Relaxed structures: BaCu2Sb2

In BaCu2Sb2, every Sb atom was replaced by P, As or Sn. Each began in the structure of BaCu2Sb2, and the atoms and the lattice relaxed within its symmetry.

BaCu2Sb2 (P4/nmm), relaxed in r2SCAN (VASP):
{"group": "P4/nmm", "origin": 2, "cell": {"a": 4.686, "c": 10.754}, "sites": [["Ba", "2c", 0.25, 0.25, 0.7619], ["Cu", "2a", 0.25, 0.75, 0], ["Cu", "2c", 0.25, 0.25, 0.3721], ["Sb", "2b", 0.25, 0.75, 0.5], ["Sb", "2c", 0.25, 0.25, 0.1256]]}

BaCu2P2 (P4/nmm), relaxed in r2SCAN (VASP):
{"group": "P4/nmm", "origin": 2, "cell": {"a": 4.29, "c": 9.917}, "sites": [["Ba", "2c", 0.25, 0.25, 0.7524], ["Cu", "2a", 0.25, 0.75, 0], ["Cu", "2c", 0.25, 0.25, 0.3918], ["P", "2b", 0.25, 0.75, 0.5], ["P", "2c", 0.25, 0.25, 0.1248]]}

BaCu2As2 (P4/nmm), relaxed in r2SCAN (VASP):
{"group": "P4/nmm", "origin": 2, "cell": {"a": 4.435, "c": 10.123}, "sites": [["As", "2b", 0.25, 0.75, 0.5], ["As", "2c", 0.25, 0.25, 0.1267], ["Ba", "2c", 0.25, 0.25, 0.7552], ["Cu", "2a", 0.25, 0.75, 0], ["Cu", "2c", 0.25, 0.25, 0.3827]]}

BaCu2Sn2 (P4/nmm), relaxed in PBEsol (VASP):
{"group": "P4/nmm", "origin": 2, "cell": {"a": 4.607, "c": 10.722}, "sites": [["Ba", "2c", 0.25, 0.25, 0.7582], ["Cu", "2a", 0.25, 0.75, 0], ["Cu", "2c", 0.25, 0.25, 0.3685], ["Sn", "2b", 0.25, 0.75, 0.5], ["Sn", "2c", 0.25, 0.25, 0.1208]]}

BaCu2As2 (P4/nmm), held on the lattice of BaCu2Sb2, relaxed in r2SCAN (VASP):
{"group": "P4/nmm", "origin": 2, "cell": {"a": 4.686, "c": 10.752}, "sites": [["As", "2b", 0.25, 0.75, 0.5], ["As", "2c", 0.25, 0.25, 0.1151], ["Ba", "2c", 0.25, 0.25, 0.7575], ["Cu", "2a", 0.25, 0.75, 0], ["Cu", "2c", 0.25, 0.25, 0.4107]]}
